Relaxed structures: In4GeS3

Films of In4GeS3 were cut with (001) or (100) faces. Each has the bulk's composition, and bare surfaces. Indices refer to the conventional cell of the ordered crystal (Pmmn). The in-plane lattice was held at the bulk's, and all atoms relaxed.

In4GeS3 (Pmmn), relaxed in r2SCAN+rVV10:
{"group": "Pmmn", "origin": 2, "cell": {"a": 5.571, "b": 8.464, "c": 8.616}, "sites": [["Ge", "2a", 0.25, 0.25, 0.8742], ["In", "2a", 0.25, 0.25, 0.187], ["In", "2b", 0.25, 0.75, 0.129], ["In", "4e", 0.25, 0.0237, 0.6602], ["S", "2b", 0.25, 0.75, 0.7931], ["S", "4e", 0.25, 0.5036, 0.3601]]}

The (001) surface of In4GeS3 (Pmmn), 8.5 Å film, relaxed in r2SCAN:
16
Lattice="5.5951 0 0 0 8.6746 0 0 0 19.1756" pbc="T T F"
Ge 0 0 6.183
In 2.798 0 6.695
S 0 4.337 6.902
In 2.798 4.337 7.101
In 0 1.938 8.045
In 0 6.736 8.045
S 2.798 2.171 8.565
S 2.798 6.503 8.565
S 0 2.166 10.61
S 0 6.509 10.61
In 2.798 2.399 11.13
In 2.798 6.275 11.13
In 0 0 12.074
S 2.798 0 12.273
In 0 4.337 12.481
Ge 2.798 4.337 12.993

The (001) surface of In4GeS3 (Pmmn), 8.5 Å film, relaxed in PBEsol:
16
Lattice="5.5398 0 0 0 8.6793 0 0 0 19.1756" pbc="T T F"
Ge 0 0 6.152
In 2.77 0 6.769
S 0 4.34 6.891
In 2.77 4.34 7.153
In 0 1.935 8.025
In 0 6.744 8.025
S 2.77 2.168 8.586
S 2.77 6.511 8.586
S 0 2.172 10.59
S 0 6.508 10.59
In 2.77 2.405 11.15
In 2.77 6.275 11.15
In 0 0 12.022
S 2.77 0 12.284
In 0 4.34 12.407
Ge 2.77 4.34 13.024

The (001) surface of In4GeS3 (Pmmn), 8.5 Å film, relaxed in r2SCAN+rVV10:
16
Lattice="5.5707 0 0 0 8.4604 0 0 0 19.1756" pbc="T T F"
Ge 0 0 6.161
In 2.785 0 6.692
S 0 4.23 6.863
In 2.785 4.23 7.028
In 0 1.891 8.051
In 0 6.57 8.051
S 2.785 2.096 8.569
S 2.785 6.364 8.569
S 0 2.134 10.607
S 0 6.326 10.607
In 2.785 2.34 11.125
In 2.785 6.121 11.125
In 0 0 12.148
S 2.785 0 12.312
In 0 4.23 12.484
Ge 2.785 4.23 13.014

The (100) surface of In4GeS3 (Pmmn), 8.3 Å film, relaxed in r2SCAN+rVV10:
24
Lattice="8.4604 0 0 0 8.6177 0 0 0 18.5421" pbc="T T F"
S 2.048 5.45 6.339
S 6.413 5.45 6.339
In 4.23 7.418 6.317
S 4.23 1.928 6.514
In 0 6.915 6.54
Ge 0 1.09 6.609
In 1.932 2.939 6.599
In 6.528 2.939 6.599
In 0 1.097 9.271
In 4.23 1.607 9.271
S 2.132 3.186 9.271
S 6.329 3.186 9.271
In 2.353 5.747 9.271
In 6.107 5.747 9.271
S 0 6.833 9.271
Ge 4.23 7.55 9.271
Ge 0 1.09 11.933
In 1.932 2.939 11.943
In 6.528 2.939 11.943
S 4.23 1.928 12.028
In 0 6.915 12.002
S 2.048 5.45 12.204
S 6.413 5.45 12.204
In 4.23 7.418 12.225
